Relaxed structures: Fe3Co2Pt

Films of Fe3Co2Pt with (100) faces were cut to different thicknesses. Each has the bulk's composition, and bare surfaces. Indices refer to the conventional cell of the ordered crystal (P2/m). The in-plane lattice was held at the bulk's, and all atoms relaxed.

The (100) surface of Fe3Co2Pt (P2/m), 6.3 Å film, spin-polarized, relaxed in PBE:
12
Lattice="2.791 0 0 0 8.46 0 0 0 17.5763" pbc="T T F"
Pt 1.395 0.87 6.685
Fe 0 3.097 6.716
Fe 0 7.103 6.716
Co 1.395 5.1 6.881
Fe 0 0.87 8.81
Co 1.395 2.985 8.788
Fe 0 5.1 8.766
Co 1.395 7.215 8.788
Co 1.395 0.87 10.696
Fe 0 2.873 10.86
Pt 1.395 5.1 10.891
Fe 0 7.327 10.86

The (100) surface of Fe3Co2Pt (P2/m), 12.6 Å film, spin-polarized, relaxed in PBE:
24
Lattice="2.791 0 0 0 8.46 0 0 0 23.8938" pbc="T T F"
Fe 0 3.005 6.714
Fe 0 7.031 6.661
Pt 1.395 0.785 6.837
Co 1.395 5.009 6.838
Co 1.395 2.958 8.739
Fe 0 5.061 8.739
Co 1.395 7.108 8.651
Fe 0 0.866 9.01
Fe 0 7.692 10.68
Fe 0 3.221 10.785
Pt 1.395 5.458 10.944
Co 1.395 1.287 11.064
Co 1.395 3.438 12.83
Pt 1.395 7.728 12.95
Fe 0 1.504 13.109
Fe 0 5.493 13.213
Fe 0 3.86 14.884
Co 1.395 1.768 15.155
Co 1.395 6.077 15.243
Fe 0 8.124 15.155
Pt 1.395 3.941 17.057
Co 1.395 8.177 17.055
Fe 0 1.721 17.179
Fe 0 6.154 17.233

The (100) surface of Fe3Co2Pt (P2/m), 19.0 Å film, spin-polarized, relaxed in PBE:
36
Lattice="2.791 0 0 0 8.46 0 0 0 30.2114" pbc="T T F"
Fe 0 3.022 6.658
Co 1.395 5.037 6.748
Fe 0 7.074 6.699
Pt 1.395 0.818 6.874
Fe 0 5.043 8.626
Co 1.395 2.946 8.702
Co 1.395 7.133 8.697
Fe 0 0.816 9.06
Fe 0 3.222 10.734
Pt 1.395 5.43 10.803
Fe 0 7.665 10.88
Co 1.395 1.306 11.08
Co 1.395 3.63 12.824
Fe 0 5.755 13.015
Fe 0 1.688 13.07
Pt 1.395 7.972 13.185
Fe 0 3.858 14.826
Co 1.395 1.74 15.106
Co 1.395 5.97 15.106
Fe 0 8.082 15.385
Pt 1.395 3.968 17.027
Fe 0 1.793 17.142
Fe 0 6.185 17.197
Co 1.395 8.311 17.387
Co 1.395 2.174 19.131
Fe 0 4.275 19.332
Pt 1.395 6.51 19.408
Fe 0 0.258 19.477
Fe 0 2.664 21.152
Co 1.395 0.534 21.509
Co 1.395 4.808 21.515
Fe 0 6.897 21.585
Pt 1.395 2.662 23.337
Fe 0 4.866 23.512
Co 1.395 6.903 23.463
Fe 0 0.459 23.554
